Relaxed structures from a DFT study of interstitial Na in GaP (F-43m)

They can include metastable forms and reference structures, such as a clean host or a free molecule. Learned potentials proposed many of the starting structures, and made any amorphous part.

A periodic cell (Ga27NaP27, charge +1), relaxed in r2SCAN:
55
Lattice="-8.178 0 8.178 0 8.178 8.178 -8.178 8.178 0" pbc="T T T"
Ga -0.012 2.706 2.705
Ga -2.736 5.442 2.715
Ga -5.47 8.16 2.706
P -4.099 4.08 4.073
P -6.822 6.796 4.073
P -9.556 9.534 4.073
Ga -2.74 2.72 5.433
Ga -5.461 5.44 5.436
Ga -8.187 8.17 5.4
Ga -2.728 8.161 5.449
Ga -0.014 5.448 5.45
Ga -10.814 5.545 5.547
Ga -5.571 10.789 5.538
P -6.817 4.069 6.796
P -4.095 6.794 6.798
P -12.28 9.537 6.796
P -9.558 12.255 6.796
P -9.49 6.86 6.865
P -6.873 9.478 6.855
Ga -5.468 2.707 8.166
Ga -8.189 5.392 8.164
Ga -2.728 5.447 8.162
Ga -10.957 8.168 8.165
Ga -5.421 8.168 8.163
Ga -0.009 8.164 8.168
Ga -8.191 10.927 8.165
Ga -2.729 10.882 8.169
Ga -5.47 13.622 8.169
P -9.557 4.07 9.536
P -12.281 6.794 9.533
P -6.893 6.865 9.463
P -15.003 9.524 9.529
P -9.501 9.474 9.477
P -4.096 9.532 9.537
P -12.277 12.256 9.515
P -6.821 12.254 9.534
P -9.549 14.979 9.53
Ga -5.569 5.554 10.782
Ga -10.817 10.795 10.793
Ga -8.192 8.17 10.933
Ga -2.728 8.169 10.885
Ga -5.461 10.895 10.894
Ga -8.186 13.622 10.885
P -9.554 6.795 12.261
P -12.276 9.506 12.255
P -6.818 9.531 12.259
P -15.022 12.258 12.251
Na -12.289 12.25 12.257
P -9.539 12.252 12.259
P -12.277 14.992 12.255
Ga -5.468 8.169 13.626
Ga -8.185 10.883 13.625
P -9.547 9.523 14.984
P -12.279 12.246 14.997
P -15.002 14.981 14.983

A periodic cell (Ga27NaP27, charge +1), relaxed in r2SCAN:
55
Lattice="-8.178 0 8.178 0 8.178 8.178 -8.178 8.178 0" pbc="T T T"
Ga -10.9 8.175 2.725
Ga -2.767 5.489 2.769
Ga -5.4 8.121 2.771
Ga -8.164 10.901 2.808
P -4.085 4.068 4.087
P -6.827 6.808 4.086
P -9.546 9.526 4.101
Ga -5.405 5.491 5.401
Ga -2.771 8.121 5.402
Ga -8.172 8.18 5.456
Ga -10.893 10.905 5.456
Ga -5.454 10.895 5.46
Ga -8.179 13.62 5.46
P -6.757 4.142 6.755
P -9.554 6.825 6.799
P -4.086 6.804 6.825
P -12.25 9.528 6.802
P -6.814 9.537 6.815
P -9.534 12.258 6.817
Na -8.178 2.727 8.172
Ga -8.177 5.535 8.173
Ga -10.897 8.182 8.178
Ga -5.456 8.178 8.169
Ga -13.548 10.905 8.178
Ga -8.177 10.897 8.175
Ga -2.805 10.903 8.18
Ga -10.892 13.62 8.172
Ga -5.458 13.62 8.179
Ga -8.176 16.281 8.175
P -12.261 6.806 9.524
P -9.538 9.537 9.537
P -6.816 12.257 9.534
P -9.547 14.976 9.548
P -9.588 4.136 9.599
P -6.799 6.824 9.553
P -14.923 9.476 9.602
P -4.104 9.522 9.552
P -12.249 12.277 9.553
Ga -8.182 8.18 10.896
Ga -10.897 10.895 10.894
Ga -5.461 10.903 10.896
Ga -13.622 13.633 10.905
Ga -8.172 13.62 10.892
P -9.555 12.277 12.247
P -9.524 6.805 12.266
P -12.264 9.547 12.266
P -6.805 9.524 12.253
P -14.972 12.278 12.284
P -12.264 14.995 12.266
Ga -8.184 10.902 13.546
Ga -10.907 13.631 13.623
Ga -13.628 16.353 13.629
P -9.603 9.474 14.929
P -12.278 12.275 14.98
P -14.981 14.975 14.983

A periodic cell (Ga64NaP64, charge +1), relaxed in r2SCAN:
129
Lattice="-10.904 0 10.904 0 10.904 10.904 -10.904 10.904 0" pbc="T T T"
Ga -0.004 0.002 0.004
Ga -2.723 2.72 0.004
Ga -5.441 5.442 0.013
Ga -8.187 8.187 0.01
Ga -2.724 0.002 2.722
Ga -5.447 2.726 2.727
Ga -0.006 2.719 2.722
Ga -2.727 5.444 2.727
Ga -8.178 5.454 2.729
Ga -10.903 8.181 2.726
Ga -5.455 8.177 2.728
Ga -8.185 10.902 2.727
P -4.092 4.089 4.092
P -6.815 6.814 4.089
P -9.539 9.535 4.091
P -12.268 12.264 4.09
Ga -5.443 0.012 5.442
Ga -2.727 2.725 5.446
Ga -0.011 5.441 5.441
Ga -13.619 8.187 5.443
Ga -10.903 10.901 5.445
Ga -8.189 13.619 5.442
Ga -8.178 2.729 5.455
Ga -10.903 5.454 5.455
Ga -5.454 5.453 5.453
Ga -8.177 8.175 5.454
Ga -2.73 8.177 5.454
Ga -5.455 10.902 5.454
P -6.815 4.089 6.815
P -9.542 6.815 6.816
P -4.089 6.814 6.815
P -12.264 9.54 6.814
P -6.816 9.54 6.816
P -14.994 12.27 6.814
P -9.542 12.261 6.813
P -12.273 14.993 6.813
Ga -8.188 0.01 8.188
Ga -10.903 2.725 8.184
Ga -5.455 2.729 8.177
Ga -13.618 5.441 8.189
Ga -8.177 5.454 8.176
Ga -2.73 5.454 8.177
Ga -10.904 8.176 8.177
Ga -5.454 8.175 8.175
Ga -0.011 8.188 8.188
Ga -13.607 10.928 8.162
Ga -8.177 10.903 8.177
Ga -2.726 10.902 8.184
Ga -10.928 13.608 8.159
Ga -5.442 13.617 8.189
Ga -16.244 8.29 8.289
Ga -8.289 16.245 8.289
P -9.538 4.089 9.538
P -12.263 6.812 9.543
P -6.816 6.815 9.541
P -9.537 9.535 9.536
P -4.09 9.536 9.538
P -17.721 12.269 9.541
P -12.268 12.269 9.549
P -6.814 12.261 9.543
P -15 14.998 9.537
P -12.271 17.72 9.54
P -14.927 9.604 9.607
P -9.604 14.927 9.604
Ga -8.184 2.724 10.903
Ga -10.903 5.443 10.902
Ga -5.456 5.454 10.902
Ga -13.607 8.16 10.929
Ga -8.178 8.177 10.902
Ga -2.726 8.182 10.903
Ga -16.373 10.925 10.927
Ga -10.897 10.897 10.896
Ga -5.445 10.902 10.902
Ga -13.64 13.639 10.898
Ga -8.161 13.607 10.928
Ga -10.926 16.372 10.925
P -12.267 4.087 12.267
P -14.992 6.812 12.274
P -9.543 6.812 12.262
P -17.722 9.54 12.271
P -12.268 9.55 12.269
P -6.814 9.541 12.262
P -20.445 12.265 12.267
P -14.989 12.268 12.268
P -9.55 12.267 12.268
P -4.09 12.265 12.267
P -17.723 14.992 12.262
P -12.268 14.988 12.267
P -6.814 14.992 12.272
P -14.994 17.72 12.263
P -9.54 17.719 12.27
P -12.267 20.443 12.268
Ga -8.19 5.441 13.618
Ga -10.929 8.159 13.607
Ga -5.442 8.188 13.617
Ga -13.641 10.899 13.639
Ga -8.162 10.928 13.606
Ga -16.377 13.608 13.609
Ga -10.899 13.64 13.638
Ga -13.61 16.374 13.609
P -9.608 9.605 14.926
P -14.932 14.928 14.931
P -12.273 6.812 14.993
P -15 9.536 14.999
P -17.723 12.261 14.994
P -12.269 12.268 14.987
P -6.815 12.272 14.993
P -20.449 14.987 14.989
P -9.537 14.998 14.999
P -17.72 17.718 14.969
P -12.263 17.72 14.994
P -14.991 20.445 14.992
Ga -8.29 8.29 16.242
Ga -16.247 16.247 16.245
Ga -10.928 10.927 16.372
Ga -13.61 13.608 16.376
P -12.271 9.54 17.721
P -14.993 12.261 17.722
P -9.541 12.269 17.721
P -17.718 14.968 17.72
P -12.263 14.991 17.723
P -20.468 17.718 17.718
Na -17.722 17.719 17.72
P -14.97 17.717 17.72
P -17.719 20.466 17.718
P -12.267 12.265 20.445
P -14.99 14.989 20.448
P -20.447 20.446 20.448
P -17.717 17.716 20.468

A periodic cell (Ga27NaP27, charge +1), relaxed in HSE06:
55
Lattice="-8.178 0 8.178 0 8.178 8.178 -8.178 8.178 0" pbc="T T T"
Ga -0.017 2.704 2.705
Ga -2.738 5.438 2.714
Ga -5.471 8.158 2.705
P -4.099 4.077 4.077
P -6.822 6.796 4.076
P -9.558 9.533 4.075
Ga -2.739 2.719 5.438
Ga -5.461 5.439 5.439
Ga -0.015 5.447 5.445
Ga -8.191 8.165 5.403
Ga -2.729 8.159 5.448
Ga -10.81 5.546 5.541
Ga -5.562 10.793 5.542
P -6.822 4.073 6.799
P -4.097 6.798 6.801
P -12.279 9.53 6.796
P -9.554 12.257 6.799
P -9.497 6.856 6.859
P -6.878 9.476 6.851
Ga -5.471 2.703 8.158
Ga -8.19 5.401 8.164
Ga -2.729 5.447 8.161
Ga -10.949 8.169 8.167
Ga -5.428 8.169 8.164
Ga -0.008 8.164 8.166
Ga -8.19 10.924 8.166
Ga -2.729 10.882 8.171
Ga -5.472 13.622 8.174
P -9.555 4.072 9.531
P -12.278 6.797 9.531
P -6.882 6.858 9.47
P -15.003 9.526 9.528
P -9.504 9.48 9.482
P -4.096 9.53 9.535
P -12.281 12.253 9.509
P -6.824 12.254 9.536
P -9.549 14.98 9.526
Ga -5.566 5.55 10.787
Ga -10.817 10.796 10.793
Ga -8.19 8.169 10.926
Ga -2.727 8.169 10.883
Ga -5.46 10.895 10.893
Ga -8.185 13.625 10.884
P -9.555 6.798 12.255
P -12.279 9.506 12.255
P -6.82 9.533 12.256
P -15.021 12.251 12.253
Na -12.282 12.256 12.256
P -9.53 12.251 12.258
P -12.277 15.001 12.257
Ga -5.474 8.17 13.626
Ga -8.184 10.88 13.628
P -9.551 9.523 14.985
P -12.273 12.256 15.002
P -15.004 14.977 14.983

A periodic cell (Ga27NaP27, net moment 1 μB), relaxed in HSE06:
55
Lattice="-8.178 0 8.178 0 8.178 8.178 -8.178 8.178 0" pbc="T T T"
Ga -0.014 2.704 2.711
Ga -2.737 5.439 2.715
Ga -5.467 8.16 2.711
P -4.1 4.078 4.077
P -6.82 6.802 4.074
P -9.555 9.533 4.08
Ga -2.735 2.717 5.442
Ga -5.461 5.439 5.439
Ga -0.015 5.442 5.448
Ga -8.182 8.162 5.41
Ga -2.733 8.16 5.443
Ga -10.806 5.534 5.546
Ga -5.566 10.775 5.543
P -6.822 4.075 6.799
P -4.094 6.802 6.799
P -12.275 9.532 6.8
P -9.552 12.261 6.802
P -9.499 6.86 6.858
P -6.879 9.486 6.857
Ga -5.467 2.704 8.162
Ga -8.189 5.403 8.165
Ga -2.728 5.441 8.161
Ga -10.944 8.163 8.174
Ga -5.432 8.161 8.156
Ga -0.01 8.167 8.165
Ga -8.19 10.916 8.165
Ga -2.733 10.882 8.169
Ga -5.473 13.62 8.172
P -9.555 4.075 9.533
P -12.281 6.802 9.535
P -6.881 6.863 9.472
P -15.002 9.531 9.53
P -9.497 9.486 9.476
P -4.101 9.53 9.531
P -12.275 12.257 9.509
P -6.826 12.26 9.531
P -9.55 14.986 9.525
Ga -5.573 5.534 10.781
Ga -10.81 10.776 10.789
Ga -8.198 8.161 10.923
Ga -2.728 8.167 10.885
Ga -5.464 10.893 10.888
Ga -8.185 13.623 10.883
P -9.557 6.803 12.26
P -12.278 9.519 12.255
P -6.824 9.534 12.251
P -15.022 12.258 12.258
Na -12.28 12.25 12.254
P -9.53 12.257 12.252
P -12.279 14.998 12.256
Ga -5.473 8.169 13.624
Ga -8.186 10.881 13.622
P -9.553 9.53 14.981
P -12.281 12.258 15.002
P -15.005 14.984 14.982

A periodic cell (Ga27NaP27, charge +1), relaxed in DD-RSH-CAM:
55
Lattice="-8.178 0 8.178 0 8.178 8.178 -8.178 8.178 0" pbc="T T T"
Ga -0.012 2.706 2.705
Ga -2.736 5.442 2.715
Ga -5.47 8.16 2.706
P -4.099 4.08 4.073
P -6.822 6.796 4.073
P -9.556 9.534 4.073
Ga -2.74 2.72 5.433
Ga -5.461 5.44 5.436
Ga -8.187 8.17 5.4
Ga -2.728 8.161 5.449
Ga -0.014 5.448 5.45
Ga -10.814 5.545 5.547
Ga -5.571 10.789 5.538
P -6.817 4.069 6.796
P -4.095 6.794 6.798
P -12.28 9.537 6.796
P -9.558 12.255 6.796
P -9.49 6.86 6.865
P -6.873 9.478 6.855
Ga -5.468 2.707 8.166
Ga -8.189 5.392 8.164
Ga -2.728 5.447 8.162
Ga -10.957 8.168 8.165
Ga -5.421 8.168 8.163
Ga -0.009 8.164 8.168
Ga -8.191 10.927 8.165
Ga -2.729 10.882 8.169
Ga -5.47 13.622 8.169
P -9.557 4.07 9.536
P -12.281 6.794 9.533
P -6.893 6.865 9.463
P -15.003 9.524 9.529
P -9.501 9.474 9.477
P -4.096 9.532 9.537
P -12.277 12.256 9.515
P -6.821 12.254 9.534
P -9.549 14.979 9.53
Ga -5.569 5.554 10.782
Ga -10.817 10.795 10.793
Ga -8.192 8.17 10.933
Ga -2.728 8.169 10.885
Ga -5.461 10.895 10.894
Ga -8.186 13.622 10.885
P -9.554 6.795 12.261
P -12.276 9.506 12.255
P -6.818 9.531 12.259
P -15.022 12.258 12.251
Na -12.289 12.25 12.257
P -9.539 12.252 12.259
P -12.277 14.992 12.255
Ga -5.468 8.169 13.626
Ga -8.185 10.883 13.625
P -9.547 9.523 14.984
P -12.279 12.246 14.997
P -15.002 14.981 14.983

A periodic cell (Ga27NaP27, net moment 1 μB), relaxed in DD-RSH-CAM:
55
Lattice="-8.178 0 8.178 0 8.178 8.178 -8.178 8.178 0" pbc="T T T"
Ga -0.01 2.705 2.71
Ga -2.738 5.437 2.716
Ga -5.466 8.161 2.712
P -4.099 4.078 4.077
P -6.818 6.8 4.072
P -9.556 9.537 4.074
Ga -2.736 2.715 5.439
Ga -5.461 5.437 5.437
Ga -0.013 5.442 5.447
Ga -8.185 8.162 5.401
Ga -2.733 8.161 5.442
Ga -5.569 10.775 5.545
Ga -10.806 5.538 5.55
P -6.819 4.073 6.797
P -4.093 6.799 6.796
P -12.28 9.537 6.798
P -9.555 12.262 6.799
P -9.489 6.867 6.867
P -6.885 9.475 6.864
Ga -5.467 2.706 8.166
Ga -8.191 5.391 8.164
Ga -2.728 5.442 8.164
Ga -10.955 8.162 8.17
Ga -5.423 8.16 8.159
Ga -0.012 8.165 8.165
Ga -8.191 10.921 8.165
Ga -2.732 10.882 8.167
Ga -5.47 13.62 8.168
P -9.557 4.073 9.537
P -12.283 6.8 9.538
P -6.892 6.869 9.462
P -15.003 9.528 9.53
P -9.493 9.476 9.469
P -4.098 9.536 9.534
P -12.275 12.26 9.515
P -6.821 12.261 9.531
P -9.549 14.986 9.529
Ga -5.576 5.54 10.778
Ga -10.809 10.777 10.788
Ga -8.196 8.162 10.931
Ga -2.73 8.166 10.885
Ga -5.464 10.892 10.891
Ga -8.185 13.619 10.884
P -9.558 6.801 12.261
P -12.278 9.524 12.256
P -6.82 9.534 12.258
P -15.018 12.26 12.258
Na -12.282 12.251 12.255
P -9.537 12.261 12.253
P -12.277 14.992 12.254
Ga -5.468 8.164 13.624
Ga -8.188 10.884 13.62
P -9.551 9.531 14.98
P -12.28 12.257 14.997
P -15.005 14.987 14.983
